Relaxed structures: TaNbMo2C2

One point defect at a time was put into TaNbMo2C2: C vacancy (next to 3 Mo and 3 Ta); C vacancy (next to 3 Mo and 3 Nb). The perfect cell has 24 atoms. Its lattice was held, and the atoms relaxed.

TaNbMo2C2 (P3m1), relaxed in r2SCAN:
{"group": "P3m1", "cell": {"a": 3.099, "c": 9.514}, "sites": [["C", "1b", "1/3", "2/3", 0.4956], ["C", "1b", "1/3", "2/3", 0.9981], ["Mo", "1c", "2/3", "1/3", 0.3755], ["Mo", "1c", "2/3", "1/3", 0.8771], ["Nb", "1a", 0, 0, 0.6263], ["Ta", "1a", 0, 0, 0.1275]]}

TaNbMo2C2 (P3m1), relaxed in r2SCAN+SOC:
{"group": "P3m1", "cell": {"a": 3.098, "c": 9.513}, "sites": [["C", "1b", "1/3", "2/3", 0.4956], ["C", "1b", "1/3", "2/3", 0.9982], ["Mo", "1c", "2/3", "1/3", 0.3754], ["Mo", "1c", "2/3", "1/3", 0.8771], ["Nb", "1a", 0, 0, 0.6263], ["Ta", "1a", 0, 0, 0.1274]]}

A neutral C vacancy (next to 3 Mo and 3 Ta) in TaNbMo2C2 (P3m1), 24-atom cell, relaxed in r2SCAN:
{"group": "P3m1", "cell": {"a": 6.197, "c": 9.514}, "sites": [["C", "1a", 0, 0, 0.5044], ["C", "3d", 0.0012, 0.5006, 0.5031], ["C", "3d", 0.0019, 0.5009, 0.0025], ["Mo", "1c", "2/3", "1/3", 0.1214], ["Mo", "1c", "2/3", "1/3", 0.6255], ["Mo", "3d", 0.1674, 0.3347, 0.6233], ["Mo", "3d", 0.1709, 0.3417, 0.126], ["Nb", "1b", "1/3", "2/3", 0.3657], ["Nb", "3d", 0.3328, 0.1664, 0.3734], ["Ta", "1b", "1/3", "2/3", 0.8729], ["Ta", "3d", 0.3305, 0.1652, 0.8742]]}

A neutral C vacancy (next to 3 Mo and 3 Ta) in TaNbMo2C2 (P3m1), 24-atom cell, relaxed in PBEsol:
{"group": "P3m1", "cell": {"a": 6.159, "c": 9.465}, "sites": [["C", "1a", 0, 0, 0.5044], ["C", "3d", 0.0012, 0.5006, 0.503], ["C", "3d", 0.0016, 0.5008, 0.0032], ["Mo", "1c", "2/3", "1/3", 0.1213], ["Mo", "1c", "2/3", "1/3", 0.6249], ["Mo", "3d", 0.1673, 0.3346, 0.6229], ["Mo", "3d", 0.1699, 0.3399, 0.1258], ["Nb", "1b", "1/3", "2/3", 0.3666], ["Nb", "3d", 0.3328, 0.1664, 0.3737], ["Ta", "1b", "1/3", "2/3", 0.8734], ["Ta", "3d", 0.3307, 0.1654, 0.8737]]}

A neutral C vacancy (next to 3 Mo and 3 Ta) in TaNbMo2C2 (P3m1), 24-atom cell, relaxed in r2SCAN+SOC:
{"group": "P3m1", "cell": {"a": 6.197, "c": 9.513}, "sites": [["C", "1a", 0, 0, 0.5044], ["C", "3d", 0.0011, 0.5006, 0.5031], ["C", "3d", 0.0019, 0.5009, 0.0024], ["Mo", "1c", "2/3", "1/3", 0.1215], ["Mo", "1c", "2/3", "1/3", 0.6256], ["Mo", "3d", 0.1673, 0.3346, 0.6235], ["Mo", "3d", 0.1709, 0.3417, 0.1259], ["Nb", "1b", "1/3", "2/3", 0.3659], ["Nb", "3d", 0.3327, 0.1664, 0.3734], ["Ta", "1b", "1/3", "2/3", 0.8728], ["Ta", "3d", 0.331, 0.1655, 0.8741]]}

A neutral C vacancy (next to 3 Mo and 3 Nb) in TaNbMo2C2 (P3m1), 24-atom cell, relaxed in r2SCAN:
{"group": "P3m1", "cell": {"a": 6.197, "c": 9.514}, "sites": [["C", "1a", 0, 0, 0.0017], ["C", "3d", 0.0008, 0.5004, 0.0007], ["C", "3d", 0.0014, 0.5007, 0.5051], ["Mo", "1c", "2/3", "1/3", 0.1245], ["Mo", "1c", "2/3", "1/3", 0.6233], ["Mo", "3d", 0.1673, 0.3346, 0.1218], ["Mo", "3d", 0.1711, 0.3421, 0.6274], ["Nb", "1b", "1/3", "2/3", 0.3743], ["Nb", "3d", 0.3292, 0.1646, 0.3749], ["Ta", "1b", "1/3", "2/3", 0.8656], ["Ta", "3d", 0.3326, 0.1663, 0.8722]]}

A neutral C vacancy (next to 3 Mo and 3 Nb) in TaNbMo2C2 (P3m1), 24-atom cell, relaxed in PBEsol:
{"group": "P3m1", "cell": {"a": 6.159, "c": 9.465}, "sites": [["C", "1a", 0, 0, 0.0024], ["C", "3d", 0.0007, 0.5003, 0.0015], ["C", "3d", 0.0012, 0.5006, 0.5049], ["Mo", "1c", "2/3", "1/3", 0.1244], ["Mo", "1c", "2/3", "1/3", 0.6226], ["Mo", "3d", 0.1672, 0.3344, 0.1218], ["Mo", "3d", 0.1702, 0.3404, 0.6265], ["Nb", "1b", "1/3", "2/3", 0.3747], ["Nb", "3d", 0.3303, 0.1651, 0.3745], ["Ta", "1b", "1/3", "2/3", 0.8666], ["Ta", "3d", 0.3327, 0.1663, 0.8723]]}

A neutral C vacancy (next to 3 Mo and 3 Nb) in TaNbMo2C2 (P3m1), 24-atom cell, relaxed in r2SCAN+SOC:
{"group": "P3m1", "cell": {"a": 6.197, "c": 9.513}, "sites": [["C", "1a", 0, 0, 0.0016], ["C", "3d", 0.0007, 0.5004, 0.0007], ["C", "3d", 0.0014, 0.5007, 0.5051], ["Mo", "1c", "2/3", "1/3", 0.1244], ["Mo", "1c", "2/3", "1/3", 0.6234], ["Mo", "3d", 0.1673, 0.3345, 0.1218], ["Mo", "3d", 0.171, 0.342, 0.6274], ["Nb", "1b", "1/3", "2/3", 0.3743], ["Nb", "3d", 0.3295, 0.1647, 0.3749], ["Ta", "1b", "1/3", "2/3", 0.8658], ["Ta", "3d", 0.3326, 0.1663, 0.8722]]}
